Relaxed structures: InOCl

In InOCl, a fraction x of the In atoms was replaced by Al. Every composition used one cell of 12 atoms with 4 of these sites, and the atoms and the lattice relaxed.

InOCl (Pmmn), relaxed in r2SCAN+D3(BJ) (our DFT code):
{"group": "Pmmn", "origin": 2, "cell": {"a": 3.535, "b": 4.08, "c": 8.103}, "sites": [["Cl", "2b", 0.25, 0.75, 0.3448], ["In", "2a", 0.25, 0.25, 0.8772], ["O", "2b", 0.25, 0.75, 0.9543]]}

InOCl (Pmmn), relaxed in rVV10 (our DFT code):
{"group": "Pmmn", "origin": 2, "cell": {"a": 3.603, "b": 4.134, "c": 8.027}, "sites": [["Cl", "2b", 0.25, 0.75, 0.3548], ["In", "2a", 0.25, 0.25, 0.8723], ["O", "2b", 0.25, 0.75, 0.9538]]}

InOCl (Pmmn), relaxed in LDA (VASP):
{"group": "Pmmn", "origin": 2, "cell": {"a": 3.501, "b": 4.062, "c": 7.835}, "sites": [["Cl", "2b", 0.25, 0.75, 0.3548], ["In", "2a", 0.25, 0.25, 0.8733], ["O", "2b", 0.25, 0.75, 0.9535]]}

InOCl (Pmmn), relaxed in HSE06+D3(BJ) (our DFT code):
{"group": "Pmmn", "origin": 2, "cell": {"a": 3.521, "b": 4.051, "c": 7.973}, "sites": [["Cl", "2b", 0.25, 0.75, 0.3487], ["In", "2a", 0.25, 0.25, 0.8753], ["O", "2b", 0.25, 0.75, 0.954]]}

InOCl (Pmmn), relaxed in PBEsol+D3(BJ) (SIESTA):
{"group": "Pmmn", "origin": 2, "cell": {"a": 3.531, "b": 4.118, "c": 7.703}, "sites": [["Cl", "2b", 0.25, 0.75, 0.3661], ["In", "2a", 0.25, 0.25, 0.8691], ["O", "2b", 0.25, 0.75, 0.9529]]}

AlIn3O4Cl4 (Fmm2), relaxed in rVV10 (our DFT code):
{"group": "Fmm2", "cell": {"a": 7.046, "b": 7.944, "c": 16.111}, "sites": [["Al", "4a", 0, 0, 0.9513], ["Cl", "8c", 0, 0.2423, 0.6767], ["Cl", "8d", 0.2225, 0, 0.8315], ["In", "4a", 0, 0, 0.4269], ["In", "8b", 0.25, 0.25, 0.0627], ["O", "8c", 0, 0.24, 0.9717], ["O", "8d", 0.2299, 0, 0.0182]]}

AlIn3O4Cl4 (Fmm2), relaxed in LDA (VASP):
{"group": "Fmm2", "cell": {"a": 6.841, "b": 7.837, "c": 15.72}, "sites": [["Al", "4a", 0, 0, 0.9501], ["Cl", "8c", 0, 0.2416, 0.6768], ["Cl", "8d", 0.2231, 0, 0.8313], ["In", "4a", 0, 0, 0.4291], ["In", "8b", 0.25, 0.25, 0.0622], ["O", "8c", 0, 0.2396, 0.9717], ["O", "8d", 0.2332, 0, 0.0184]]}

AlIn3O4Cl4 (Fmm2), relaxed in HSE06+D3(BJ) (our DFT code):
{"group": "Fmm2", "cell": {"a": 6.883, "b": 7.814, "c": 15.971}, "sites": [["Al", "4a", 0, 0, 0.9519], ["Cl", "8c", 0, 0.2432, 0.674], ["Cl", "8d", 0.2233, 0, 0.8339], ["In", "4a", 0, 0, 0.4289], ["In", "8b", 0.25, 0.25, 0.0611], ["O", "8c", 0, 0.2405, 0.9721], ["O", "8d", 0.2319, 0, 0.0185]]}

AlInO2Cl2 (Pmm2), relaxed in r2SCAN+D3(BJ) (our DFT code):
{"group": "Pmm2", "cell": {"a": 3.314, "b": 3.815, "c": 8.087}, "sites": [["Al", "1a", 0, 0, 0.1147], ["Cl", "1b", 0, 0.5, 0.65], ["Cl", "1c", 0.5, 0, 0.3193], ["In", "1d", 0.5, 0.5, 0.8786], ["O", "1b", 0, 0.5, 0.0639], ["O", "1c", 0.5, 0, 0.9735]]}

AlInO2Cl2 (Pmm2), relaxed in rVV10 (our DFT code):
{"group": "Pmm2", "cell": {"a": 3.375, "b": 3.842, "c": 8.076}, "sites": [["Al", "1a", 0, 0, 0.1183], ["Cl", "1b", 0, 0.5, 0.6421], ["Cl", "1c", 0.5, 0, 0.3251], ["In", "1d", 0.5, 0.5, 0.8742], ["O", "1b", 0, 0.5, 0.0658], ["O", "1c", 0.5, 0, 0.9746]]}

AlInO2Cl2 (Pmm2), relaxed in LDA (VASP):
{"group": "Pmm2", "cell": {"a": 3.287, "b": 3.796, "c": 7.866}, "sites": [["Al", "1a", 0, 0, 0.1173], ["Cl", "1b", 0, 0.5, 0.6414], ["Cl", "1c", 0.5, 0, 0.3272], ["In", "1d", 0.5, 0.5, 0.8748], ["O", "1b", 0, 0.5, 0.0657], ["O", "1c", 0.5, 0, 0.9736]]}

AlInO2Cl2 (Pmm2), relaxed in HSE06+D3(BJ) (our DFT code):
{"group": "Pmm2", "cell": {"a": 3.298, "b": 3.795, "c": 7.992}, "sites": [["Al", "1a", 0, 0, 0.1157], ["Cl", "1b", 0, 0.5, 0.6476], ["Cl", "1c", 0.5, 0, 0.3216], ["In", "1d", 0.5, 0.5, 0.8776], ["O", "1b", 0, 0.5, 0.0644], ["O", "1c", 0.5, 0, 0.973]]}

AlInO2Cl2 (Pmm2), relaxed in PBEsol+D3(BJ) (SIESTA):
{"group": "Pmm2", "cell": {"a": 3.312, "b": 3.845, "c": 7.759}, "sites": [["Al", "1a", 0, 0, 0.121], ["Cl", "1b", 0, 0.5, 0.6314], ["Cl", "1c", 0.5, 0, 0.3347], ["In", "1d", 0.5, 0.5, 0.8714], ["O", "1b", 0, 0.5, 0.0684], ["O", "1c", 0.5, 0, 0.9731]]}

Al3InO4Cl4 (Fmm2), relaxed in rVV10 (our DFT code):
{"group": "Fmm2", "cell": {"a": 6.666, "b": 7.418, "c": 15.881}, "sites": [["Al", "4a", 0, 0, 0.5414], ["Al", "8b", 0.25, 0.25, 0.4436], ["Cl", "8c", 0, 0.2444, 0.8387], ["Cl", "8d", 0.219, 0, 0.6697], ["In", "4a", 0, 0, 0.0743], ["O", "8c", 0, 0.2424, 0.5192], ["O", "8d", 0.2361, 0, 0.471]]}

Al3InO4Cl4 (Fmm2), relaxed in LDA (VASP):
{"group": "Fmm2", "cell": {"a": 6.487, "b": 7.358, "c": 15.483}, "sites": [["Al", "4a", 0, 0, 0.5434], ["Al", "8b", 0.25, 0.25, 0.4442], ["Cl", "8c", 0, 0.2446, 0.8377], ["Cl", "8d", 0.2196, 0, 0.6698], ["In", "4a", 0, 0, 0.0719], ["O", "8c", 0, 0.2419, 0.5195], ["O", "8d", 0.238, 0, 0.4711]]}

Al3InO4Cl4 (Fmm2), relaxed in HSE06+D3(BJ) (our DFT code):
{"group": "Fmm2", "cell": {"a": 6.506, "b": 7.342, "c": 15.708}, "sites": [["Al", "4a", 0, 0, 0.5417], ["Al", "8b", 0.25, 0.25, 0.4449], ["Cl", "8c", 0, 0.2451, 0.8401], ["Cl", "8d", 0.2204, 0, 0.6676], ["In", "4a", 0, 0, 0.0714], ["O", "8c", 0, 0.2419, 0.5195], ["O", "8d", 0.238, 0, 0.4714]]}

AlOCl (Pmmn), relaxed in r2SCAN+D3(BJ) (our DFT code):
{"group": "Pmmn", "origin": 2, "cell": {"a": 3.139, "b": 3.611, "c": 7.793}, "sites": [["Al", "2a", 0.25, 0.25, 0.8946], ["Cl", "2b", 0.25, 0.75, 0.3198], ["O", "2b", 0.25, 0.75, 0.9504]]}

AlOCl (Pmmn), relaxed in rVV10 (our DFT code):
{"group": "Pmmn", "origin": 2, "cell": {"a": 3.192, "b": 3.638, "c": 7.797}, "sites": [["Al", "2a", 0.25, 0.25, 0.8917], ["Cl", "2b", 0.25, 0.75, 0.3245], ["O", "2b", 0.25, 0.75, 0.9501]]}

AlOCl (Pmmn), relaxed in LDA (VASP):
{"group": "Pmmn", "origin": 2, "cell": {"a": 3.116, "b": 3.605, "c": 7.618}, "sites": [["Al", "2a", 0.25, 0.25, 0.8924], ["Cl", "2b", 0.25, 0.75, 0.3261], ["O", "2b", 0.25, 0.75, 0.9495]]}

AlOCl (Pmmn), relaxed in HSE06+D3(BJ) (our DFT code):
{"group": "Pmmn", "origin": 2, "cell": {"a": 3.119, "b": 3.599, "c": 7.721}, "sites": [["Al", "2a", 0.25, 0.25, 0.8942], ["Cl", "2b", 0.25, 0.75, 0.3215], ["O", "2b", 0.25, 0.75, 0.9499]]}

AlOCl (Pmmn), relaxed in PBEsol+D3(BJ) (SIESTA):
{"group": "Pmmn", "origin": 2, "cell": {"a": 3.132, "b": 3.645, "c": 7.465}, "sites": [["Al", "2a", 0.25, 0.25, 0.8886], ["Cl", "2b", 0.25, 0.75, 0.3351], ["O", "2b", 0.25, 0.75, 0.9464]]}
